Relaxed structures: SrMoSe4

In SrMoSe4, every Sr atom was replaced by Ca, Ba or Pb. Each began in the structure of SrMoSe4, and the atoms and the lattice relaxed within its symmetry.

CaMoSe4 (I41/a), relaxed in r2SCAN:
{"group": "I4_1/a", "origin": 2, "cell": {"a": 6.476, "c": 15.949}, "sites": [["Ca", "4b", 0, 0.25, 0.625], ["Mo", "4a", 0, 0.25, 0.125], ["Se", "16f", 0.1374, 0.0171, 0.7954]]}

PbMoSe4 (I41/a), relaxed in PBEsol:
{"group": "I4_1/a", "origin": 2, "cell": {"a": 6.322, "c": 16.5}, "sites": [["Mo", "4b", 0, 0.25, 0.625], ["Pb", "4a", 0, 0.25, 0.125], ["Se", "16f", 0.1312, 0.0252, 0.2966]]}

CaMoSe4 (I41/a), held on the lattice of SrMoSe4, relaxed in r2SCAN:
{"group": "I4_1/a", "origin": 2, "cell": {"a": 6.611, "c": 16.487}, "sites": [["Ca", "4a", 0, 0.25, 0.125], ["Mo", "4b", 0, 0.25, 0.625], ["Se", "16f", 0.1378, 0.0121, 0.298]]}

CaMoSe4 (I41/a), held on the lattice of SrMoSe4, relaxed in PBEsol:
{"group": "I4_1/a", "origin": 2, "cell": {"a": 6.465, "c": 16.383}, "sites": [["Ca", "4b", 0, 0.25, 0.625], ["Mo", "4a", 0, 0.25, 0.125], ["Se", "16f", 0.1326, 0.0198, 0.7967]]}
